Relaxed structures: GaSi3C3N

In GaSi3C3N, one Ga atom in 4 was replaced by Zn or In. All runs used one cell of 32 atoms, in which the atoms and the lattice relaxed.

GaSi3C3N (Pm), relaxed in r2SCAN+D3(BJ)-ATM:
{"group": "Pm", "cell": {"a": 5.061, "b": 3.085, "c": 5.352, "beta": 90.24}, "sites": [["C", "1a", 0.1375, 0, 0.3476], ["C", "1a", 0.6049, 0, 0.9936], ["C", "1b", 0.6367, 0.5, 0.4987], ["Ga", "1a", 0.0004, 0, 0.9997], ["N", "1b", 0.1422, 0.5, 0.8095], ["Si", "1a", 0.5072, 0, 0.3321], ["Si", "1b", 0.0111, 0.5, 0.4982], ["Si", "1b", 0.5, 0.5, 0.8259]]}

Zn substituting for Ga in GaSi3C3N (Pm), 1 in 4, spin-polarized, relaxed in r2SCAN:
32
Lattice="-5.0234 0 -5.3553 5.1125 0 -5.3953 5.068 -6.1982 -0.02" pbc="T T T"
Si 2.642 -3.099 -8.977
C 0.765 0 -8.88
C 3.291 -4.648 -8.077
Si 5.2 -4.644 -8.093
Si 0.132 -1.554 -8.073
C 3.292 -1.554 -8.076
N 5.861 -4.603 -6.453
N 0.775 -4.653 -6.402
N 0.793 -1.595 -6.433
Si 2.592 -4.642 -6.314
Si 7.643 -4.64 -6.345
Si -2.476 -1.556 -6.294
Si 2.575 -1.558 -6.325
C -1.952 -3.101 -5.396
Ga 0.052 -3.08 -5.388
C 3.116 -3.097 -5.416
Ga 5.12 -3.118 -5.408
C -2.001 0 -5.367
Zn 0.067 0 -5.427
C 3.098 0 -5.427
Si 2.598 -3.099 -3.602
Si -2.469 0 -3.563
Si 2.607 0 -3.605
C 0.723 -3.096 -3.523
C 5.791 -3.102 -3.543
C 0.73 0 -3.436
C 3.247 -4.644 -2.701
Si 5.135 -4.631 -2.715
Si 0.067 -1.567 -2.695
C 3.247 -1.551 -2.702
N 0.731 -1.545 -1.027
Ga 0.003 0 -0.002

Zn substituting for Ga in GaSi3C3N (Pm), 1 in 4, spin-polarized, relaxed in PBEsol:
32
Lattice="-5.0428 0 -5.3657 5.1088 0 -5.3838 5.0758 -6.1814 -0.009" pbc="T T T"
Si 2.629 -3.09 -8.975
C 0.749 0 -8.881
C 3.282 -4.634 -8.073
Si 5.187 -4.634 -8.071
Si 0.111 -1.548 -8.062
C 3.284 -1.546 -8.072
N 0.756 -4.629 -6.392
N 5.853 -4.601 -6.429
N 0.777 -1.58 -6.42
Si 2.576 -4.639 -6.311
Si 7.64 -4.633 -6.328
Si -2.5 -1.542 -6.302
Si 2.565 -1.548 -6.319
C -1.963 -3.091 -5.403
Ga 0.037 -3.068 -5.383
C 3.112 -3.091 -5.412
Ga 5.113 -3.113 -5.392
Ga -5.037 0 -5.368
C -2.011 0 -5.391
Zn 0.029 0 -5.382
C 3.109 0 -5.418
Si 2.596 -3.091 -3.6
Si -2.478 0 -3.589
Si 2.589 0 -3.601
C 0.72 -3.088 -3.52
C 5.796 -3.093 -3.529
C 0.728 0 -3.464
C 3.251 -4.635 -2.697
Si 5.147 -4.636 -2.705
Si 0.072 -1.545 -2.696
C 3.249 -1.547 -2.698
N 0.723 -1.553 -1.018

Zn substituting for Ga in GaSi3C3N (Pm), 1 in 4, spin-polarized, relaxed in r2SCAN+D3(BJ)-ATM:
32
Lattice="-5.0123 0 -5.3418 5.1013 0 -5.3818 5.0568 -6.1841 -0.02" pbc="T T T"
Si 2.637 -3.092 -8.955
C 0.763 0 -8.857
C 3.284 -4.637 -8.057
Si 5.188 -4.634 -8.073
Si 0.131 -1.55 -8.053
C 3.285 -1.551 -8.056
N 0.774 -4.643 -6.386
N 5.848 -4.593 -6.435
N 0.791 -1.591 -6.415
Si 2.587 -4.632 -6.298
Si 7.627 -4.629 -6.329
Si -2.47 -1.552 -6.278
Si 2.57 -1.555 -6.309
C -1.948 -3.094 -5.383
Ga 0.052 -3.074 -5.375
C 3.109 -3.09 -5.402
Ga 5.108 -3.11 -5.395
C -1.994 0 -5.353
Zn 0.063 0 -5.415
C 3.092 0 -5.414
Si 2.592 -3.092 -3.593
Si -2.463 0 -3.555
Si 2.603 0 -3.597
C 0.722 -3.089 -3.514
C 5.778 -3.095 -3.534
C 0.729 0 -3.427
C 3.24 -4.633 -2.694
Si 5.123 -4.619 -2.709
Si 0.066 -1.565 -2.689
C 3.24 -1.547 -2.695
N 0.729 -1.541 -1.024
Ga 0.003 0 -0.002

Zn substituting for Ga in GaSi3C3N (Pm), 1 in 4, spin-polarized, relaxed in HSE06:
32
Lattice="-5.0224 0 -5.3497 5.1093 0 -5.3875 5.0658 -6.1937 -0.0189" pbc="T T T"
Si 2.641 -3.098 -8.966
C 0.761 0 -8.864
C 3.291 -4.643 -8.064
Si 5.198 -4.64 -8.08
Si 0.132 -1.553 -8.061
C 3.288 -1.553 -8.067
N 0.771 -4.651 -6.397
N 5.861 -4.595 -6.443
N 0.796 -1.599 -6.424
Si 2.587 -4.645 -6.302
Si 7.639 -4.634 -6.335
Si 2.573 -1.559 -6.316
Si -2.479 -1.549 -6.283
Zn 0.037 0 -5.462
C -1.955 -3.097 -5.39
Ga 0.049 -3.079 -5.384
C 3.111 -3.097 -5.409
Ga 5.115 -3.114 -5.403
Ga -5.017 0 -5.353
C -1.996 0 -5.363
C 3.093 0 -5.42
Si 2.597 -3.096 -3.597
Si -2.471 0 -3.566
Si 2.625 0 -3.597
C 0.723 -3.096 -3.519
C 5.789 -3.098 -3.538
C 0.748 0 -3.402
C 3.244 -4.641 -2.698
Si 5.127 -4.615 -2.706
Si 0.061 -1.579 -2.687
C 3.247 -1.551 -2.695
N 0.727 -1.543 -1.029

In substituting for Ga in GaSi3C3N (Pm), 1 in 4, relaxed in r2SCAN:
32
Lattice="-5.0811 0 -5.4034 5.1311 0 -5.4062 5.1061 -6.2143 -0.0014" pbc="T T T"
Si 2.635 -3.109 -9.022
C 0.72 0 -8.917
C 3.298 -4.651 -8.105
Si 5.208 -4.634 -8.135
Si 0.102 -1.58 -8.133
C 3.297 -1.552 -8.126
N 5.915 -4.562 -6.504
N 0.809 -1.652 -6.503
N 0.735 -4.647 -6.422
Si 7.708 -4.642 -6.363
Si 2.602 -1.572 -6.361
Si 2.551 -4.652 -6.347
Si -2.555 -1.562 -6.346
C -1.981 -3.099 -5.438
Ga 0.029 -3.109 -5.411
C 3.125 -3.116 -5.439
Ga 5.135 -3.105 -5.412
C -2.127 0 -5.437
In 0.019 0 -5.395
C 3.096 0 -5.44
Ga 5.129 0 -5.406
Si 2.61 -3.105 -3.617
Si -2.532 0 -3.6
Si 2.628 0 -3.586
C 0.725 -3.089 -3.547
C 5.831 -3.125 -3.549
C 0.769 0 -3.397
C 3.272 -4.662 -2.721
Si 5.181 -4.656 -2.692
Si 0.075 -1.559 -2.691
C 3.273 -1.563 -2.7
N 0.71 -1.567 -1.017

In substituting for Ga in GaSi3C3N (Pm), 1 in 4, relaxed in PBEsol:
32
Lattice="-5.0825 0 -5.4012 5.1305 0 -5.402 5.1065 -6.2143 -0.0004" pbc="T T T"
Si 2.635 -3.109 -9.016
C 0.718 0 -8.913
C 3.296 -4.651 -8.1
Si 5.204 -4.635 -8.13
Si 0.098 -1.579 -8.13
C 3.295 -1.552 -8.122
N 5.913 -4.563 -6.495
N 0.806 -1.651 -6.494
N 0.732 -4.647 -6.414
Si 7.71 -4.644 -6.356
Si 2.604 -1.571 -6.356
Si 2.552 -4.651 -6.344
Si -2.555 -1.563 -6.344
C -1.98 -3.099 -5.435
Ga 0.026 -3.108 -5.406
C 3.126 -3.116 -5.435
Ga 5.133 -3.106 -5.407
C -2.127 0 -5.434
In 0.014 0 -5.391
C 3.099 0 -5.435
Ga 5.128 0 -5.402
Si 2.611 -3.106 -3.614
Si -2.533 0 -3.597
Si 2.631 0 -3.585
C 0.724 -3.09 -3.546
C 5.831 -3.125 -3.547
C 0.769 0 -3.398
C 3.271 -4.663 -2.72
Si 5.178 -4.655 -2.691
Si 0.072 -1.56 -2.691
C 3.272 -1.564 -2.699
N 0.708 -1.567 -1.013

In substituting for Ga in GaSi3C3N (Pm), 1 in 4, relaxed in r2SCAN+D3(BJ)-ATM:
32
Lattice="-5.0697 0 -5.391 5.1192 0 -5.3933 5.0944 -6.1998 -0.0011" pbc="T T T"
Si 2.629 -3.102 -9
C 0.718 0 -8.896
C 3.29 -4.64 -8.086
Si 5.195 -4.624 -8.116
Si 0.101 -1.576 -8.115
C 3.289 -1.548 -8.107
N 5.901 -4.551 -6.489
N 0.807 -1.649 -6.487
N 0.732 -4.636 -6.406
Si 2.545 -4.641 -6.332
Si 7.691 -4.632 -6.347
Si -2.549 -1.559 -6.331
Si 2.596 -1.568 -6.346
C -1.977 -3.091 -5.425
Ga 0.028 -3.102 -5.398
C 3.118 -3.108 -5.426
Ga 5.123 -3.098 -5.399
C -2.123 0 -5.424
In 0.019 0 -5.382
C 3.089 0 -5.427
Ga 5.117 0 -5.393
Si 2.604 -3.098 -3.608
Si -2.527 0 -3.592
Si 2.623 0 -3.578
C 0.723 -3.082 -3.539
C 5.818 -3.118 -3.541
C 0.767 0 -3.389
C 3.264 -4.652 -2.715
Si 5.168 -4.645 -2.686
Si 0.074 -1.555 -2.685
C 3.265 -1.56 -2.694
N 0.708 -1.564 -1.014

In substituting for Ga in GaSi3C3N (Pm), 1 in 4, relaxed in HSE06:
32
Lattice="-5.0703 0 -5.3967 5.1211 0 -5.4003 5.0957 -6.2075 -0.0018" pbc="T T T"
Si 2.632 -3.105 -9.011
C 0.719 0 -8.905
C 3.291 -4.646 -8.096
Si 5.199 -4.63 -8.124
Si 0.103 -1.578 -8.122
C 3.29 -1.55 -8.117
N 5.901 -4.56 -6.495
N 0.805 -1.647 -6.493
N 0.734 -4.643 -6.415
Si 7.692 -4.638 -6.356
Si 2.596 -1.569 -6.354
Si 2.546 -4.647 -6.341
Si -2.55 -1.56 -6.339
C -1.979 -3.095 -5.431
Ga 0.031 -3.106 -5.406
C 3.117 -3.112 -5.433
Ga 5.127 -3.101 -5.408
C -2.121 0 -5.431
In 0.02 0 -5.389
C 3.089 0 -5.434
Si 2.606 -3.102 -3.612
Si -2.526 0 -3.595
Si 2.625 0 -3.583
C 0.723 -3.086 -3.541
C 5.819 -3.121 -3.543
C 0.766 0 -3.396
C 3.265 -4.657 -2.718
Si 5.171 -4.651 -2.689
Si 0.076 -1.557 -2.687
C 3.266 -1.561 -2.697
N 0.708 -1.565 -1.016
Ga 0.001 0 -0.002
